Relaxed structures: Ru

The outermost plane of Ru on both faces of a (001) film of Ru was replaced by Ni, Ir or Pt. The film has 5 atoms in its cell. They relaxed, at the in-plane lattice that an earlier step gave it.

A (001) film of Ru, about 9 Å thick, relaxed in PBEsol (VASP):
5
Lattice="2.6662 0 0 0 2.6662 0 0 0 20.5325" pbc="T T F"
Ru 1.333 1.333 6.581
Ru 0 0 8.362
Ru 1.333 1.333 10.266
Ru 0 0 12.17
Ru 1.333 1.333 13.952

A (001) film of Ru, about 9 Å thick, with Ni for the outermost Ru, relaxed in PBEsol (VASP):
5
Lattice="2.6662 0 0 0 2.6662 0 0 0 20.3786" pbc="T T F"
Ni 1.333 1.333 6.67
Ru 0 0 8.301
Ru 1.333 1.333 10.189
Ru 0 0 12.077
Ni 1.333 1.333 13.709

A (001) film of Ru, about 9 Å thick, with Ir for the outermost Ru, relaxed in PBEsol (VASP):
5
Lattice="2.6662 0 0 0 2.6662 0 0 0 20.3786" pbc="T T F"
Ir 1.333 1.333 6.474
Ru 0 0 8.292
Ru 1.333 1.333 10.189
Ru 0 0 12.087
Ir 1.333 1.333 13.905

A (001) film of Ru, about 9 Å thick, with Pt for the outermost Ru, relaxed in PBEsol (VASP):
5
Lattice="2.6662 0 0 0 2.6662 0 0 0 20.3786" pbc="T T F"
Pt 1.333 1.333 6.422
Ru 0 0 8.315
Ru 1.333 1.333 10.189
Ru 0 0 12.063
Pt 1.333 1.333 13.956
